Relaxed structures: BaPdAgZn

In BaPdAgZn, a fraction x of the Ag atoms was replaced by Li. Every composition used one cell of 16 atoms with 4 of these sites, and the atoms and the lattice relaxed.

BaPdAgZn (R3m), relaxed in PBEsol (our DFT code):
{"group": "R3m", "cell": {"a": 4.478, "c": 16.492}, "sites": [["Ag", "3a", 0, 0, 0.8046], ["Ba", "3a", 0, 0, 0.0006], ["Pd", "3a", 0, 0, 0.1986], ["Zn", "3a", 0, 0, 0.5119]]}

BaPdAgZn (R3m), relaxed in r2SCAN+D3(BJ)-ATM (our DFT code):
{"group": "R3m", "cell": {"a": 4.496, "c": 16.738}, "sites": [["Ag", "3a", 0, 0, 0.8042], ["Ba", "3a", 0, 0, 0.0003], ["Pd", "3a", 0, 0, 0.1986], ["Zn", "3a", 0, 0, 0.5127]]}

BaPdAgZn (R3m), relaxed in HSE06 (our DFT code):
{"group": "R3m", "cell": {"a": 4.579, "c": 16.815}, "sites": [["Ag", "3a", 0, 0, 0.8055], ["Ba", "3a", 0, 0, 0.0006], ["Pd", "3a", 0, 0, 0.1972], ["Zn", "3a", 0, 0, 0.5124]]}

BaPdAgZn (R3m), relaxed in AM05 (SIESTA):
{"group": "R3m", "cell": {"a": 4.5, "c": 16.526}, "sites": [["Ag", "3a", 0, 0, 0.1951], ["Ba", "3a", 0, 0, 0.9986], ["Pd", "3a", 0, 0, 0.8024], ["Zn", "3a", 0, 0, 0.4882]]}

Ba4Pd4LiAg3Zn4 (R3m), relaxed in PBEsol (our DFT code):
{"group": "R3m", "cell": {"a": 8.944, "c": 16.494}, "sites": [["Ag", "9b", 0.0013, 0.5007, 0.8034], ["Ba", "3a", 0, 0, 0.0022], ["Ba", "9b", 0.0042, 0.5021, 0.9987], ["Li", "3a", 0, 0, 0.8165], ["Pd", "3a", 0, 0, 0.2021], ["Pd", "9b", 0.1689, 0.3377, 0.5289], ["Zn", "3a", 0, 0, 0.5059], ["Zn", "9b", 0.1668, 0.3336, 0.8477]]}

Ba4Pd4LiAg3Zn4 (R3m), relaxed in r2SCAN+D3(BJ)-ATM (our DFT code):
{"group": "R3m", "cell": {"a": 8.986, "c": 16.705}, "sites": [["Ag", "9b", 0.001, 0.5005, 0.803], ["Ba", "3a", 0, 0, 0.0026], ["Ba", "9b", 0.0038, 0.5019, 0.9984], ["Li", "3a", 0, 0, 0.819], ["Pd", "3a", 0, 0, 0.2019], ["Pd", "9b", 0.1691, 0.3382, 0.5284], ["Zn", "3a", 0, 0, 0.5076], ["Zn", "9b", 0.1667, 0.3334, 0.8474]]}

Ba4Pd4LiAg3Zn4 (R3m), relaxed in HSE06 (our DFT code):
{"group": "R3m", "cell": {"a": 9.138, "c": 16.845}, "sites": [["Ag", "9b", 0.0007, 0.5003, 0.8043], ["Ba", "3a", 0, 0, 0.0033], ["Ba", "9b", 0.0038, 0.5019, 0.9985], ["Li", "3a", 0, 0, 0.8189], ["Pd", "3a", 0, 0, 0.2006], ["Pd", "9b", 0.1696, 0.3392, 0.5272], ["Zn", "3a", 0, 0, 0.5066], ["Zn", "9b", 0.1669, 0.3338, 0.8479]]}

Ba4Pd4LiAg3Zn4 (R3m), relaxed in AM05 (SIESTA):
{"group": "R3m", "cell": {"a": 8.974, "c": 16.544}, "sites": [["Ag", "9b", 0.0014, 0.5007, 0.8038], ["Ba", "3a", 0, 0, 0.0022], ["Ba", "9b", 0.0027, 0.5014, 0.9997], ["Li", "3a", 0, 0, 0.8158], ["Pd", "3a", 0, 0, 0.2003], ["Pd", "9b", 0.1688, 0.3375, 0.5287], ["Zn", "3a", 0, 0, 0.5059], ["Zn", "9b", 0.0011, 0.5006, 0.514]]}

Ba2Pd2LiAgZn2 (Pm), relaxed in r2SCAN (our DFT code):
{"group": "Pm", "cell": {"a": 6.173, "b": 4.504, "c": 7.672, "beta": 112.24}, "sites": [["Ag", "1b", 0.8927, 0.5, 0.3027], ["Ba", "1a", 0.0024, 0, 0.0039], ["Ba", "1b", 0.4998, 0.5, 0.4903], ["Li", "1a", 0.3695, 0, 0.819], ["Pd", "1a", 0.5996, 0, 0.1934], ["Pd", "1b", 0.1212, 0.5, 0.6965], ["Zn", "1a", 0.9817, 0, 0.5111], ["Zn", "1b", 0.4703, 0.5, 0.0144]]}

Ba2Pd2LiAgZn2 (Pm), relaxed in PBEsol (our DFT code):
{"group": "Pm", "cell": {"a": 6.059, "b": 4.465, "c": 7.548, "beta": 111.68}, "sites": [["Ag", "1b", 0.893, 0.5, 0.3013], ["Ba", "1a", 0.0036, 0, 0.0038], ["Ba", "1b", 0.4994, 0.5, 0.4914], ["Li", "1a", 0.3755, 0, 0.8168], ["Pd", "1a", 0.5976, 0, 0.1954], ["Pd", "1b", 0.1173, 0.5, 0.6972], ["Zn", "1a", 0.9828, 0, 0.5098], ["Zn", "1b", 0.468, 0.5, 0.0156]]}

Ba2Pd2LiAgZn2 (Pm), relaxed in r2SCAN+D3(BJ)-ATM (our DFT code):
{"group": "Pm", "cell": {"a": 6.124, "b": 4.484, "c": 7.623, "beta": 112.05}, "sites": [["Ag", "1b", 0.8942, 0.5, 0.3017], ["Ba", "1a", 0.0016, 0, 0.0031], ["Ba", "1b", 0.4999, 0.5, 0.4912], ["Li", "1a", 0.3706, 0, 0.8189], ["Pd", "1a", 0.5981, 0, 0.1943], ["Pd", "1b", 0.1199, 0.5, 0.6971], ["Zn", "1a", 0.9824, 0, 0.5109], ["Zn", "1b", 0.4705, 0.5, 0.0143]]}

Ba2Pd2LiAgZn2 (Pm), relaxed in HSE06 (our DFT code):
{"group": "Pm", "cell": {"a": 6.195, "b": 4.558, "c": 7.716, "beta": 111.72}, "sites": [["Ag", "1b", 0.8918, 0.5, 0.3031], ["Ba", "1a", 0.0017, 0, 0.0043], ["Ba", "1b", 0.5006, 0.5, 0.4919], ["Li", "1a", 0.3703, 0, 0.8182], ["Pd", "1a", 0.5995, 0, 0.192], ["Pd", "1b", 0.1224, 0.5, 0.6967], ["Zn", "1a", 0.9816, 0, 0.5103], ["Zn", "1b", 0.4693, 0.5, 0.0149]]}

Ba2Pd2LiAgZn2 (Pm), relaxed in AM05 (SIESTA):
{"group": "Pm", "cell": {"a": 6.082, "b": 4.476, "c": 7.564, "beta": 111.76}, "sites": [["Ag", "1b", 0.8914, 0.5, 0.3011], ["Ba", "1a", 0.0016, 0, 0.0024], ["Ba", "1b", 0.4987, 0.5, 0.4949], ["Li", "1a", 0.3769, 0, 0.8172], ["Pd", "1a", 0.5997, 0, 0.1947], ["Pd", "1b", 0.1153, 0.5, 0.697], ["Zn", "1a", 0.986, 0, 0.5103], ["Zn", "1b", 0.4676, 0.5, 0.0138]]}

Ba4Pd4Li3AgZn4 (R3m), relaxed in PBEsol (our DFT code):
{"group": "R3m", "cell": {"a": 8.925, "c": 16.429}, "sites": [["Ag", "3a", 0, 0, 0.3025], ["Ba", "3a", 0, 0, 0.4963], ["Ba", "9b", 0.1693, 0.3387, 0.8316], ["Li", "9b", 0.1682, 0.3365, 0.6452], ["Pd", "3a", 0, 0, 0.6918], ["Pd", "9b", 0.0036, 0.5018, 0.697], ["Zn", "3a", 0, 0, 0.017], ["Zn", "9b", 0.1672, 0.3345, 0.3446]]}

Ba4Pd4Li3AgZn4 (R3m), relaxed in r2SCAN+D3(BJ)-ATM (our DFT code):
{"group": "R3m", "cell": {"a": 8.969, "c": 16.631}, "sites": [["Ag", "3a", 0, 0, 0.8022], ["Ba", "3a", 0, 0, 0.9961], ["Ba", "9b", 0.169, 0.3381, 0.3321], ["Li", "9b", 0.168, 0.3361, 0.1475], ["Pd", "3a", 0, 0, 0.1904], ["Pd", "9b", 0.0041, 0.5021, 0.1961], ["Zn", "3a", 0, 0, 0.5151], ["Zn", "9b", 0.1674, 0.3348, 0.844]]}

Ba4Pd4Li3AgZn4 (R3m), relaxed in HSE06 (our DFT code):
{"group": "R3m", "cell": {"a": 9.108, "c": 16.837}, "sites": [["Ag", "3a", 0, 0, 0.3033], ["Ba", "3a", 0, 0, 0.4959], ["Ba", "9b", 0.169, 0.338, 0.8323], ["Li", "9b", 0.168, 0.336, 0.6475], ["Pd", "3a", 0, 0, 0.6897], ["Pd", "9b", 0.0048, 0.5024, 0.6951], ["Zn", "3a", 0, 0, 0.0164], ["Zn", "9b", 0.1673, 0.3345, 0.3443]]}

Ba4Pd4Li3AgZn4 (R3m), relaxed in AM05 (SIESTA):
{"group": "R3m", "cell": {"a": 8.935, "c": 16.501}, "sites": [["Ag", "3a", 0, 0, 0.8029], ["Ba", "3a", 0, 0, 0.998], ["Ba", "9b", 0.1683, 0.3366, 0.3323], ["Li", "9b", 0.1688, 0.3377, 0.1451], ["Pd", "3a", 0, 0, 0.1929], ["Pd", "9b", 0.0029, 0.5014, 0.1969], ["Zn", "3a", 0, 0, 0.5166], ["Zn", "9b", 0.1681, 0.3362, 0.8432]]}

BaPdLiZn (R3m), relaxed in r2SCAN (our DFT code):
{"group": "R3m", "cell": {"a": 4.501, "c": 16.738}, "sites": [["Ba", "3a", 0, 0, 0.0032], ["Li", "3a", 0, 0, 0.187], ["Pd", "3a", 0, 0, 0.8066], ["Zn", "3a", 0, 0, 0.4876]]}

BaPdLiZn (R3m), relaxed in PBEsol (our DFT code):
{"group": "R3m", "cell": {"a": 4.458, "c": 16.376}, "sites": [["Ba", "3a", 0, 0, 0.9966], ["Li", "3a", 0, 0, 0.8102], ["Pd", "3a", 0, 0, 0.1955], ["Zn", "3a", 0, 0, 0.5134]]}

BaPdLiZn (R3m), relaxed in r2SCAN+D3(BJ)-ATM (our DFT code):
{"group": "R3m", "cell": {"a": 4.481, "c": 16.565}, "sites": [["Ba", "3a", 0, 0, 0.0028], ["Li", "3a", 0, 0, 0.1874], ["Pd", "3a", 0, 0, 0.8061], ["Zn", "3a", 0, 0, 0.488]]}

BaPdLiZn (R3m), relaxed in HSE06 (our DFT code):
{"group": "R3m", "cell": {"a": 4.546, "c": 16.818}, "sites": [["Ba", "3a", 0, 0, 0.0028], ["Li", "3a", 0, 0, 0.1874], ["Pd", "3a", 0, 0, 0.8069], ["Zn", "3a", 0, 0, 0.4873]]}

BaPdLiZn (R3m), relaxed in AM05 (SIESTA):
{"group": "R3m", "cell": {"a": 4.454, "c": 16.469}, "sites": [["Ba", "3a", 0, 0, 0.9979], ["Li", "3a", 0, 0, 0.8104], ["Pd", "3a", 0, 0, 0.1958], ["Zn", "3a", 0, 0, 0.5116]]}
